HfPt2NiSi4 (Pm)

The starting structure is that of PtSi (Pnma), with 1/4 of the Pt replaced by Ni and 1/4 of the Pt replaced by Hf in one ordered arrangement.

The geometry is from r2SCAN (VASP, 450 eV cutoff) under symmetry constraints. Values from PBEsol (VASP) and the machine-learned potential PET-OMat-S follow a separate relaxation.

Computing times, on virtual CPUs of a shared Intel Xeon server
Method | k-points | One run
r2SCAN (VASP) | 7×11×7 | not given
r2SCAN (GPAW) | 7×11×7 | 7.2 min on 8 CPUs
PBEsol (VASP) | 7×11×7 | not given
LAK (VASP) | 7×11×7 | not given
PET-OMat-S | n/a | under 1 s on 1 CPU
One run is the wall time to compute the 8-atom cell from scratch, at fixed geometry with those k-points, plus any analysis of its bands, orbitals and charges, which differs between methods.

The properties listed below are for a state with no moment on Ni. The density of states is a broadened average over interpolated bands, and can be 20% or more from the value at the Fermi level itself.

{"space_group": "Pm (No. 6)", "abc_angstrom": [5.615, 3.646, 6.013], "angles": [90, 91.92, 90], "sites": [["Si", "1a", 0.6505, 0, 0.8895], ["Si", "1b", 0.3559, 0.5, 0.0535], ["Si", "1a", 0.2187, 0, 0.6198], ["Si", "1b", 0.7851, 0.5, 0.4387], ["Ni", "1b", 0.492, 0.5, 0.6981], ["Hf", "1a", 0.0078, 0, 0.1958], ["Pt", "1a", 0.4948, 0, 0.2929], ["Pt", "1b", 0.9952, 0.5, 0.8116]]}

At 0 K, PET-OMat-S finds a vibration that is very soft or unstable.

Property | r2SCAN | PBEsol | PET-OMat-S
Formation energy (eV/atom) | −0.518 | −0.577 | −0.506
Volume per atom (Å³) | 15.38 | 15.11 | 15.50
Bulk modulus (GPa) | n/a | n/a | 142
Density of states at E_F (states/eV per atom) | 0.38 | 0.43 | n/a

It has no band gap in r2SCAN.